Hg4Zn4Se7S (P1)

Hg4Zn4Se7S was modelled from HgZnS2 (Pna21) by replacing 87.5% of the S by Se in an ordered pattern.

How was it computed?
Structure relaxed by r2SCAN in a DFT program. Relaxed separately: the hybrid HSE06 and PBEsol.

Computing times, on virtual CPUs of a shared Intel Xeon server
Method | k-points | One run
r2SCAN | 4×3×4 | 3.7 min on 8 CPUs
PBEsol | 4×3×4 | 3.6 min on 2 CPUs
HSE06 | 3×2×3 | 4.8 min on 4 CPUs
One run is the wall time to compute the 16-atom cell from scratch, at fixed geometry with those k-points, plus any analysis of its bands, orbitals and charges, which differs between methods. Semilocal runs correct the energies, forces and stresses of HSE06 for a coarse k-mesh, and a single run's time leaves them out.

Spin-orbit coupling is left out of the properties listed below, though the crystal holds Hg. The formation energy's elemental references include the S8 molecule. The HSE06 k-mesh is coarse, which can put its gap about 0.05 eV off.

Where are the atoms?
Triclinic, P1 (No. 1), with a = 6.814 Å, b = 7.176 Å, c = 8.322 Å, α = 90.1°, β = 90.1°, γ = 90.1°
Se (0.356, 0.931, 0.614), (0.854, 0.067, 0.389), (0.855, 0.566, 0.109), (0.389, 0.902, 0.135), (0.891, 0.101, 0.862), (0.890, 0.595, 0.642), (0.390, 0.404, 0.361)
S (0.358, 0.433, 0.888)
Zn (0.996, 0.921, 0.627), (0.495, 0.076, 0.374), (0.493, 0.573, 0.117), (0.015, 0.423, 0.876)
Hg (0.998, 0.911, 0.124), (0.499, 0.099, 0.877), (0.499, 0.585, 0.630), (0.998, 0.414, 0.376)

What is known of its stability?
At 0 K, r2SCAN finds no imaginary vibration at the zone centre.

What does the calculation predict?
Band gap (eV): r2SCAN gives 0.55, HSE06 gives 1.07, PBEsol gives 0.10
Formation energy (eV/atom): r2SCAN gives −0.548, HSE06 gives −0.587, PBEsol gives −0.436
Volume per atom (Å³): r2SCAN gives 25.43, HSE06 gives 25.65, PBEsol gives 24.90
Harmonic-mean electron mass (m_e): r2SCAN gives 0.058, HSE06 gives 0.084

In r2SCAN the gap is direct; the valence edge is mainly Se p; the conduction edge is mainly Hg s, Zn s and Se s.